Relaxed structures: HfGe3O8

In HfGe3O8, one Ge atom in 12 (site 2 of 2) was replaced by Si or Ag. All runs used one cell of 48 atoms, in which the atoms and the lattice relaxed.

HfGe3O8 (P2/m), relaxed in HSE06:
{"group": "P2/m", "cell": {"a": 4.507, "b": 2.96, "c": 9.063, "beta": 90.35}, "sites": [["Ge", "1a", 0, 0, 0], ["Ge", "2n", 0.4996, 0.5, 0.764], ["Hf", "1c", 0, 0, 0.5], ["O", "2m", 0.3057, 0, 0.8572], ["O", "2m", 0.315, 0, 0.3301], ["O", "2n", 0.1896, 0.5, 0.0943], ["O", "2n", 0.2156, 0.5, 0.6097]]}

Si substituting for Ge (site 2 of 2) in HfGe3O8 (P2/m), 1 in 12, relaxed in HSE06:
{"group": "C2/m", "cell": {"a": 8.977, "b": 11.792, "c": 10.079, "beta": 116.21}, "sites": [["Ge", "2b", 0, 0.5, 0], ["Ge", "4g", 0, 0.2477, 0], ["Ge", "8j", 0.1305, 0.1241, 0.7647], ["Ge", "8j", 0.1357, 0.3754, 0.7667], ["Hf", "4f", 0.25, 0.25, 0.5], ["Hf", "4i", 0.2479, 0.5, 0.4976], ["O", "4i", 0.0045, 0.5, 0.3269], ["O", "4i", 0.0091, 0, 0.3323], ["O", "4i", 0.2158, 0, 0.1379], ["O", "4i", 0.2241, 0.5, 0.1436], ["O", "8j", 0.0074, 0.2494, 0.3277], ["O", "8j", 0.0461, 0.1187, 0.908], ["O", "8j", 0.0488, 0.3745, 0.9066], ["O", "8j", 0.1964, 0.3752, 0.6098], ["O", "8j", 0.1974, 0.1254, 0.6107], ["O", "8j", 0.2237, 0.2501, 0.1411], ["Si", "2a", 0, 0, 0]]}

Si substituting for Ge (site 2 of 2) in HfGe3O8 (P2/m), 1 in 12, relaxed in PBEsol:
{"group": "C2/m", "cell": {"a": 9.013, "b": 11.834, "c": 10.113, "beta": 116.28}, "sites": [["Ge", "2b", 0, 0.5, 0], ["Ge", "4g", 0, 0.2477, 0], ["Ge", "8j", 0.1299, 0.1242, 0.7641], ["Ge", "8j", 0.1352, 0.3754, 0.7661], ["Hf", "4f", 0.25, 0.25, 0.5], ["Hf", "4i", 0.248, 0.5, 0.4974], ["O", "4i", 0.0059, 0.5, 0.3278], ["O", "4i", 0.0104, 0, 0.3334], ["O", "4i", 0.2161, 0, 0.1378], ["O", "4i", 0.2246, 0.5, 0.1437], ["O", "8j", 0.0089, 0.2495, 0.3285], ["O", "8j", 0.0452, 0.1184, 0.9075], ["O", "8j", 0.0479, 0.3744, 0.9059], ["O", "8j", 0.1962, 0.3753, 0.6088], ["O", "8j", 0.1971, 0.1255, 0.6098], ["O", "8j", 0.2244, 0.2502, 0.1411], ["Si", "2a", 0, 0, 0]]}

Si substituting for Ge (site 2 of 2) in HfGe3O8 (P2/m), 1 in 12, relaxed in r2SCAN:
{"group": "C2/m", "cell": {"a": 8.985, "b": 11.805, "c": 10.088, "beta": 116.22}, "sites": [["Ge", "2b", 0, 0.5, 0], ["Ge", "4g", 0, 0.2478, 0], ["Ge", "8j", 0.1303, 0.1242, 0.7646], ["Ge", "8j", 0.1354, 0.3754, 0.7665], ["Hf", "4f", 0.25, 0.25, 0.5], ["Hf", "4i", 0.248, 0.5, 0.4976], ["O", "4i", 0.0053, 0.5, 0.3272], ["O", "4i", 0.0097, 0, 0.3326], ["O", "4i", 0.2158, 0, 0.1377], ["O", "4i", 0.224, 0.5, 0.1435], ["O", "8j", 0.0082, 0.2494, 0.3279], ["O", "8j", 0.0459, 0.1186, 0.9077], ["O", "8j", 0.0486, 0.3745, 0.9062], ["O", "8j", 0.1961, 0.3752, 0.6096], ["O", "8j", 0.1971, 0.1254, 0.6106], ["O", "8j", 0.2238, 0.2501, 0.141], ["Si", "2a", 0, 0, 0]]}

Si substituting for Ge (site 2 of 2) in HfGe3O8 (P2/m), 1 in 12, relaxed in r2SCAN+D3(BJ):
{"group": "C2/m", "cell": {"a": 8.962, "b": 11.787, "c": 10.064, "beta": 116.22}, "sites": [["Ge", "2b", 0, 0.5, 0], ["Ge", "4g", 0, 0.2478, 0], ["Ge", "8j", 0.1303, 0.1242, 0.7647], ["Ge", "8j", 0.1354, 0.3754, 0.7666], ["Hf", "4f", 0.25, 0.25, 0.5], ["Hf", "4i", 0.248, 0.5, 0.4975], ["O", "4i", 0.0054, 0.5, 0.3271], ["O", "4i", 0.0099, 0, 0.3325], ["O", "4i", 0.2156, 0, 0.1376], ["O", "4i", 0.2239, 0.5, 0.1433], ["O", "8j", 0.0083, 0.2495, 0.3278], ["O", "8j", 0.0459, 0.1186, 0.9077], ["O", "8j", 0.0486, 0.3745, 0.9062], ["O", "8j", 0.1959, 0.3752, 0.6097], ["O", "8j", 0.1969, 0.1254, 0.6107], ["O", "8j", 0.2237, 0.2501, 0.1408], ["Si", "2a", 0, 0, 0]]}

Ag substituting for Ge (site 2 of 2) in HfGe3O8 (P2/m), 1 in 12, spin-polarized, relaxed in HSE06:
{"group": "C2/m", "cell": {"a": 9.04, "b": 11.963, "c": 10.091, "beta": 116.17}, "sites": [["Ag", "2a", 0, 0, 0], ["Ge", "2b", 0, 0.5, 0], ["Ge", "4g", 0, 0.2532, 0], ["Ge", "8j", 0.13, 0.3733, 0.7619], ["Ge", "8j", 0.1337, 0.1256, 0.7631], ["Hf", "4f", 0.25, 0.25, 0.5], ["Hf", "4i", 0.2488, 0, 0.4979], ["O", "4i", 0.0067, 0.5, 0.3314], ["O", "4i", 0.0067, 0, 0.3277], ["O", "4i", 0.2247, 0.5, 0.1423], ["O", "4i", 0.2306, 0, 0.1462], ["O", "8j", 0.0074, 0.2512, 0.3341], ["O", "8j", 0.0472, 0.3763, 0.9051], ["O", "8j", 0.0502, 0.1371, 0.9018], ["O", "8j", 0.1969, 0.1242, 0.6085], ["O", "8j", 0.1986, 0.3749, 0.6099], ["O", "8j", 0.2243, 0.2503, 0.146]]}

Ag substituting for Ge (site 2 of 2) in HfGe3O8 (P2/m), 1 in 12, spin-polarized, relaxed in PBEsol:
{"group": "C2/m", "cell": {"a": 9.077, "b": 12.011, "c": 10.121, "beta": 116.24}, "sites": [["Ag", "2a", 0, 0, 0], ["Ge", "2b", 0, 0.5, 0], ["Ge", "4g", 0, 0.2532, 0], ["Ge", "8j", 0.1298, 0.3734, 0.7614], ["Ge", "8j", 0.1332, 0.1256, 0.7625], ["Hf", "4f", 0.25, 0.25, 0.5], ["Hf", "4i", 0.2487, 0, 0.4977], ["O", "4i", 0.0081, 0, 0.329], ["O", "4i", 0.0082, 0.5, 0.3326], ["O", "4i", 0.2257, 0.5, 0.1421], ["O", "4i", 0.2323, 0, 0.1465], ["O", "8j", 0.0086, 0.2512, 0.3352], ["O", "8j", 0.0457, 0.3763, 0.9041], ["O", "8j", 0.0483, 0.1373, 0.9002], ["O", "8j", 0.1969, 0.1242, 0.6076], ["O", "8j", 0.1983, 0.3748, 0.6089], ["O", "8j", 0.2249, 0.2503, 0.1458]]}

Ag substituting for Ge (site 2 of 2) in HfGe3O8 (P2/m), 1 in 12, spin-polarized, relaxed in r2SCAN:
{"group": "C2/m", "cell": {"a": 9.054, "b": 11.983, "c": 10.098, "beta": 116.17}, "sites": [["Ag", "2a", 0, 0, 0], ["Ge", "2b", 0, 0.5, 0], ["Ge", "4g", 0, 0.2533, 0], ["Ge", "8j", 0.1296, 0.3733, 0.7616], ["Ge", "8j", 0.1338, 0.1256, 0.7629], ["Hf", "4f", 0.25, 0.25, 0.5], ["Hf", "4i", 0.2484, 0, 0.4973], ["O", "4i", 0.0073, 0, 0.3278], ["O", "4i", 0.008, 0.5, 0.3323], ["O", "4i", 0.2249, 0.5, 0.1418], ["O", "4i", 0.2327, 0, 0.147], ["O", "8j", 0.0081, 0.2513, 0.3347], ["O", "8j", 0.0465, 0.3763, 0.9044], ["O", "8j", 0.0498, 0.1379, 0.9009], ["O", "8j", 0.1966, 0.1242, 0.6083], ["O", "8j", 0.1983, 0.3748, 0.6098], ["O", "8j", 0.2243, 0.2503, 0.1458]]}

Ag substituting for Ge (site 2 of 2) in HfGe3O8 (P2/m), 1 in 12, spin-polarized, relaxed in r2SCAN+D3(BJ):
{"group": "C2/m", "cell": {"a": 9.031, "b": 11.965, "c": 10.074, "beta": 116.17}, "sites": [["Ag", "2a", 0, 0, 0], ["Ge", "2b", 0, 0.5, 0], ["Ge", "4g", 0, 0.2533, 0], ["Ge", "8j", 0.1296, 0.3733, 0.7617], ["Ge", "8j", 0.1337, 0.1256, 0.7631], ["Hf", "4f", 0.25, 0.25, 0.5], ["Hf", "4i", 0.2484, 0, 0.4973], ["O", "4i", 0.0074, 0, 0.3276], ["O", "4i", 0.0081, 0.5, 0.3323], ["O", "4i", 0.2248, 0.5, 0.1417], ["O", "4i", 0.2327, 0, 0.1469], ["O", "8j", 0.0081, 0.2513, 0.3347], ["O", "8j", 0.0464, 0.3763, 0.9044], ["O", "8j", 0.0498, 0.1379, 0.9009], ["O", "8j", 0.1965, 0.1241, 0.6084], ["O", "8j", 0.1982, 0.3748, 0.6099], ["O", "8j", 0.2241, 0.2503, 0.1457]]}
